Relaxed structures: CsRb3Se6

Biaxial strain was applied to CsRb3Se6 in the (001) plane. Positive strain is tensile. Indices refer to the conventional cell of the ordered crystal (Cm). The atoms and the rest of the lattice relaxed, so that the only stress is the imposed one.

CsRb3Se6 (Cm), -1.5% biaxial strain in the (001) plane, relaxed in PBEsol (VASP):
{"group": "Cm", "cell": {"a": 10.864, "b": 7.581, "c": 7.914, "beta": 90.76}, "sites": [["Cs", "2a", 0.4257, 0, 0.3314], ["Rb", "2a", 0.0797, 0.5, 0.8311], ["Rb", "2a", 0.0921, 0, 0.5402], ["Rb", "2a", 0.4076, 0.5, 0.0432], ["Se", "2a", 0.2147, 0, 0.9894], ["Se", "2a", 0.2839, 0.5, 0.5032], ["Se", "4b", 0.169, 0.2456, 0.1702], ["Se", "4b", 0.3292, 0.2523, 0.6837]]}

CsRb3Se6 (Cm), -3% biaxial strain in the (001) plane, relaxed in PBEsol (VASP):
{"group": "Cm", "cell": {"a": 10.699, "b": 7.465, "c": 8.048, "beta": 90.75}, "sites": [["Cs", "2a", 0.427, 0, 0.3357], ["Rb", "2a", 0.0778, 0.5, 0.8349], ["Rb", "2a", 0.0901, 0, 0.5339], ["Rb", "2a", 0.4097, 0.5, 0.0365], ["Se", "2a", 0.2184, 0, 0.9918], ["Se", "2a", 0.2803, 0.5, 0.506], ["Se", "4b", 0.171, 0.2485, 0.1699], ["Se", "4b", 0.3273, 0.2493, 0.6838]]}

CsRb3Se6 (Cm), -4.5% biaxial strain in the (001) plane, relaxed in PBEsol (VASP):
{"group": "Cm", "cell": {"a": 10.534, "b": 7.35, "c": 8.224, "beta": 90.67}, "sites": [["Cs", "2a", 0.072, 0.5, 0.6598], ["Rb", "2a", 0.0878, 0, 0.9728], ["Rb", "2a", 0.4122, 0.5, 0.4746], ["Rb", "2a", 0.4238, 0, 0.1606], ["Se", "2a", 0.2237, 0, 0.489], ["Se", "2a", 0.2771, 0.5, 0.0039], ["Se", "4b", 0.1751, 0.2545, 0.3162], ["Se", "4b", 0.3266, 0.2478, 0.8304]]}

CsRb3Se6 (Cm), -4.5% biaxial strain in the (001) plane, other dimensions held, relaxed in PBEsol (VASP):
{"group": "Cm", "cell": {"a": 10.534, "b": 7.35, "c": 7.81, "beta": 90.68}, "sites": [["Cs", "2a", 0.0719, 0.5, 0.6633], ["Rb", "2a", 0.0885, 0, 0.9604], ["Rb", "2a", 0.4116, 0.5, 0.4646], ["Rb", "2a", 0.4239, 0, 0.165], ["Se", "2a", 0.2219, 0, 0.5021], ["Se", "2a", 0.2793, 0.5, 0.0149], ["Se", "4b", 0.1735, 0.2515, 0.3143], ["Se", "4b", 0.3279, 0.2499, 0.8275]]}
